Relaxed structures: InGa2P2Sb

In InGa2P2Sb, every Sb atom was replaced by As or Bi. Each began in the structure of InGa2P2Sb, and the atoms and the lattice relaxed within its symmetry.

InGa2P2Sb (Cm), relaxed in PBEsol (our DFT code):
{"group": "Cm", "cell": {"a": 13.522, "b": 4.1, "c": 5.818, "beta": 115.07}, "sites": [["Ga", "2a", 0.1567, 0.5, 0.6396], ["Ga", "2a", 0.3317, 0, 0.3664], ["In", "2a", 0.0128, 0, 0.9956], ["P", "2a", 0.0016, 0.5, 0.7267], ["P", "2a", 0.1717, 0, 0.4355], ["Sb", "2a", 0.3256, 0.5, 0.0863]]}

InGa2P2Sb (Cm), relaxed in SCAN+rVV10 (VASP):
{"group": "Cm", "cell": {"a": 13.52, "b": 4.096, "c": 5.818, "beta": 115.05}, "sites": [["Ga", "2a", 0.157, 0.5, 0.6398], ["Ga", "2a", 0.3325, 0, 0.3668], ["In", "2a", 0.0117, 0, 0.9962], ["P", "2a", 0.0019, 0.5, 0.7275], ["P", "2a", 0.1717, 0, 0.4336], ["Sb", "2a", 0.3253, 0.5, 0.0861]]}

InGa2P2As (Cm), relaxed in PBEsol (our DFT code):
{"group": "Cm", "cell": {"a": 13.234, "b": 3.993, "c": 5.669, "beta": 115.21}, "sites": [["As", "2a", 0.325, 0.5, 0.0872], ["Ga", "2a", 0.1648, 0.5, 0.6592], ["Ga", "2a", 0.3313, 0, 0.3427], ["In", "2a", 0.0043, 0, 0.9995], ["P", "2a", 0.0004, 0.5, 0.7236], ["P", "2a", 0.1742, 0, 0.4379]]}

InGa2P2As (Cm), relaxed in SCAN+rVV10 (VASP):
{"group": "Cm", "cell": {"a": 13.231, "b": 3.991, "c": 5.666, "beta": 115.23}, "sites": [["As", "2a", 0.3252, 0.5, 0.0873], ["Ga", "2a", 0.1651, 0.5, 0.6601], ["Ga", "2a", 0.3312, 0, 0.3425], ["In", "2a", 0.0039, 0, 0.9991], ["P", "2a", 0.0005, 0.5, 0.7236], ["P", "2a", 0.1742, 0, 0.4374]]}

InGa2P2Bi (Cm), relaxed in PBEsol (our DFT code):
{"group": "Cm", "cell": {"a": 13.651, "b": 4.139, "c": 5.894, "beta": 115.06}, "sites": [["Bi", "2a", 0.3257, 0.5, 0.0849], ["Ga", "2a", 0.153, 0.5, 0.6309], ["Ga", "2a", 0.332, 0, 0.377], ["In", "2a", 0.0165, 0, 0.9945], ["P", "2a", 0.0021, 0.5, 0.7281], ["P", "2a", 0.1707, 0, 0.4346]]}

InGa2P2Bi (Cm), relaxed in SCAN+rVV10 (VASP):
{"group": "Cm", "cell": {"a": 13.642, "b": 4.129, "c": 5.887, "beta": 115.09}, "sites": [["Bi", "2a", 0.3258, 0.5, 0.0849], ["Ga", "2a", 0.1532, 0.5, 0.6321], ["Ga", "2a", 0.3322, 0, 0.3757], ["In", "2a", 0.0154, 0, 0.9947], ["P", "2a", 0.0023, 0.5, 0.7285], ["P", "2a", 0.171, 0, 0.4341]]}

InGa2P2As (Cm), held on the lattice of InGa2P2Sb, relaxed in r2SCAN (our DFT code):
{"group": "Cm", "cell": {"a": 13.575, "b": 4.115, "c": 5.842, "beta": 115.07}, "sites": [["As", "2a", 0.3252, 0.5, 0.0879], ["Ga", "2a", 0.1651, 0.5, 0.6607], ["Ga", "2a", 0.3313, 0, 0.3427], ["In", "2a", 0.0041, 0, 0.9978], ["P", "2a", 0.0003, 0.5, 0.7239], ["P", "2a", 0.1739, 0, 0.437]]}

InGa2P2As (Cm), held on the lattice of InGa2P2Sb, relaxed in PBEsol (our DFT code):
{"group": "Cm", "cell": {"a": 13.522, "b": 4.1, "c": 5.818, "beta": 115.07}, "sites": [["As", "2a", 0.3253, 0.5, 0.0877], ["Ga", "2a", 0.1649, 0.5, 0.66], ["Ga", "2a", 0.3314, 0, 0.343], ["In", "2a", 0.0043, 0, 0.998], ["P", "2a", 0.0003, 0.5, 0.7245], ["P", "2a", 0.1737, 0, 0.4367]]}

InGa2P2As (Cm), held on the lattice of InGa2P2Sb, relaxed in SCAN+rVV10 (VASP):
{"group": "Cm", "cell": {"a": 13.515, "b": 4.096, "c": 5.821, "beta": 115.03}, "sites": [["As", "2a", 0.3253, 0.5, 0.0872], ["Ga", "2a", 0.1648, 0.5, 0.6601], ["Ga", "2a", 0.3316, 0, 0.3423], ["In", "2a", 0.0044, 0, 0.9992], ["P", "2a", 0.0003, 0.5, 0.7254], ["P", "2a", 0.1736, 0, 0.4357]]}
